Relaxed structures: Pt5Ga3

A uniaxial stress strained Pt5Ga3 along [001]. Positive strain is tensile. The atoms and the rest of the lattice relaxed, so that the only stress is the imposed one.

Pt5Ga3 (Pbam), -1% uniaxial strain along [001], relaxed in r2SCAN:
{"group": "Pbam", "cell": {"a": 5.552, "b": 10.97, "c": 3.906}, "sites": [["Ga", "2c", 0, 0.5, 0], ["Ga", "4h", 0.171, 0.8572, 0.5], ["Pt", "2a", 0, 0, 0], ["Pt", "4g", 0.0714, 0.2712, 0], ["Pt", "4h", 0.2108, 0.6077, 0.5]]}

Pt5Ga3 (Pbam), -1% uniaxial strain along [001], relaxed in PBEsol:
{"group": "Pbam", "cell": {"a": 5.517, "b": 10.908, "c": 3.897}, "sites": [["Ga", "2c", 0, 0.5, 0], ["Ga", "4h", 0.1771, 0.8583, 0.5], ["Pt", "2a", 0, 0, 0], ["Pt", "4g", 0.0667, 0.2686, 0], ["Pt", "4h", 0.2116, 0.6082, 0.5]]}

Pt5Ga3 (Pbam), -1% uniaxial strain along [001], relaxed in HSE06:
{"group": "Pbam", "cell": {"a": 5.549, "b": 10.932, "c": 3.907}, "sites": [["Ga", "2c", 0, 0.5, 0], ["Ga", "4h", 0.1721, 0.857, 0.5], ["Pt", "2a", 0, 0, 0], ["Pt", "4g", 0.0686, 0.2695, 0], ["Pt", "4h", 0.2099, 0.6075, 0.5]]}

Pt5Ga3 (Pbam), -2% uniaxial strain along [001], relaxed in r2SCAN:
{"group": "Pbam", "cell": {"a": 5.576, "b": 11.027, "c": 3.866}, "sites": [["Ga", "2c", 0, 0.5, 0], ["Ga", "4h", 0.1693, 0.8573, 0.5], ["Pt", "2a", 0, 0, 0], ["Pt", "4g", 0.0721, 0.2714, 0], ["Pt", "4h", 0.2107, 0.6082, 0.5]]}

Pt5Ga3 (Pbam), -2% uniaxial strain along [001], relaxed in PBEsol:
{"group": "Pbam", "cell": {"a": 5.541, "b": 10.96, "c": 3.858}, "sites": [["Ga", "2c", 0, 0.5, 0], ["Ga", "4h", 0.1762, 0.8586, 0.5], ["Pt", "2a", 0, 0, 0], ["Pt", "4g", 0.0669, 0.2686, 0], ["Pt", "4h", 0.2117, 0.6086, 0.5]]}

Pt5Ga3 (Pbam), -2% uniaxial strain along [001], relaxed in HSE06:
{"group": "Pbam", "cell": {"a": 5.572, "b": 10.986, "c": 3.867}, "sites": [["Ga", "2c", 0, 0.5, 0], ["Ga", "4h", 0.1709, 0.8572, 0.5], ["Pt", "2a", 0, 0, 0], ["Pt", "4g", 0.0692, 0.2695, 0], ["Pt", "4h", 0.2098, 0.608, 0.5]]}

Pt5Ga3 (Pbam), -3% uniaxial strain along [001], relaxed in r2SCAN:
{"group": "Pbam", "cell": {"a": 5.6, "b": 11.094, "c": 3.827}, "sites": [["Ga", "2c", 0, 0.5, 0], ["Ga", "4h", 0.1673, 0.8573, 0.5], ["Pt", "2a", 0, 0, 0], ["Pt", "4g", 0.0733, 0.2718, 0], ["Pt", "4h", 0.2105, 0.6087, 0.5]]}

Pt5Ga3 (Pbam), -3% uniaxial strain along [001], relaxed in PBEsol:
{"group": "Pbam", "cell": {"a": 5.565, "b": 11.019, "c": 3.819}, "sites": [["Ga", "2c", 0, 0.5, 0], ["Ga", "4h", 0.1753, 0.8588, 0.5], ["Pt", "2a", 0, 0, 0], ["Pt", "4g", 0.067, 0.2686, 0], ["Pt", "4h", 0.2118, 0.6091, 0.5]]}

Pt5Ga3 (Pbam), -3% uniaxial strain along [001], relaxed in HSE06:
{"group": "Pbam", "cell": {"a": 5.6, "b": 11.037, "c": 3.828}, "sites": [["Ga", "2c", 0, 0.5, 0], ["Ga", "4h", 0.1697, 0.8574, 0.5], ["Pt", "2a", 0, 0, 0], ["Pt", "4g", 0.0695, 0.2696, 0], ["Pt", "4h", 0.21, 0.6084, 0.5]]}

Pt5Ga3 (Pbam), -3% uniaxial strain along [001], other dimensions held, relaxed in r2SCAN:
{"group": "Pbam", "cell": {"a": 5.528, "b": 10.917, "c": 3.827}, "sites": [["Ga", "2c", 0, 0.5, 0], ["Ga", "4h", 0.1744, 0.8587, 0.5], ["Pt", "2a", 0, 0, 0], ["Pt", "4g", 0.0693, 0.2694, 0], ["Pt", "4h", 0.2104, 0.6082, 0.5]]}

Pt5Ga3 (Pbam), -3% uniaxial strain along [001], other dimensions held, relaxed in PBEsol:
{"group": "Pbam", "cell": {"a": 5.493, "b": 10.858, "c": 3.819}, "sites": [["Ga", "2c", 0, 0.5, 0], ["Ga", "4h", 0.1803, 0.8598, 0.5], ["Pt", "2a", 0, 0, 0], ["Pt", "4g", 0.0648, 0.2671, 0], ["Pt", "4h", 0.2114, 0.6087, 0.5]]}

Pt5Ga3 (Pbam), -3% uniaxial strain along [001], other dimensions held, relaxed in HSE06:
{"group": "Pbam", "cell": {"a": 5.527, "b": 10.882, "c": 3.828}, "sites": [["Ga", "2c", 0, 0.5, 0], ["Ga", "4h", 0.175, 0.8584, 0.5], ["Pt", "2a", 0, 0, 0], ["Pt", "4g", 0.0673, 0.268, 0], ["Pt", "4h", 0.2096, 0.6081, 0.5]]}
